Relaxed structures: InAlPSb

Films of InAlPSb with (11-20) faces were cut to different thicknesses. Each has the bulk's composition, and bare surfaces. Indices refer to the conventional cell of the ordered crystal (P3m1). The in-plane lattice was held at the bulk's, and all atoms relaxed.

The (11-20) surface of InAlPSb (P3m1), 4.3 Å film, relaxed in PBE (VASP):
8
Lattice="7.0494 0 0 0 7.4503 0 0 0 15.1501" pbc="T T F"
Sb 6.167 3.806 6.11
P 2.403 6.132 6.424
In 3.576 4.025 7.205
Al 0.26 5.903 7.284
In 3.576 0.3 7.945
Al 0.26 2.178 7.866
P 2.403 2.407 8.726
Sb 6.167 0.081 9.04

The (11-20) surface of InAlPSb (P3m1), 6.5 Å film, relaxed in PBE (VASP):
12
Lattice="7.0494 0 0 0 7.4503 0 0 0 17.3002" pbc="T T F"
Sb 6.286 3.514 6.177
P 2.486 6.316 6.391
In 3.619 4.104 6.904
Al 0.291 5.82 6.949
Sb 6.133 0.07 8.65
P 2.472 2.511 8.65
Al 0.056 2.654 8.65
In 3.197 7.41 8.65
In 3.619 4.104 10.397
Al 0.291 5.82 10.351
P 2.486 6.316 10.909
Sb 6.286 3.514 11.123

The (11-20) surface of InAlPSb (P3m1), 8.6 Å film, relaxed in PBE (VASP):
16
Lattice="7.0494 0 0 0 7.4503 0 0 0 19.4503" pbc="T T F"
Sb 6.288 3.571 6.093
P 2.505 6.262 6.462
In 3.683 4.09 7.039
Al 0.32 5.781 7.064
Al 0.082 2.588 8.474
In 3.28 7.447 8.604
Sb 6.177 0.055 8.718
P 2.478 2.491 8.653
Sb 6.177 3.78 10.732
In 3.28 3.722 10.847
P 2.478 6.216 10.797
Al 0.082 6.314 10.976
In 3.683 0.365 12.411
Al 0.32 2.056 12.386
P 2.505 2.536 12.988
Sb 6.288 7.296 13.357
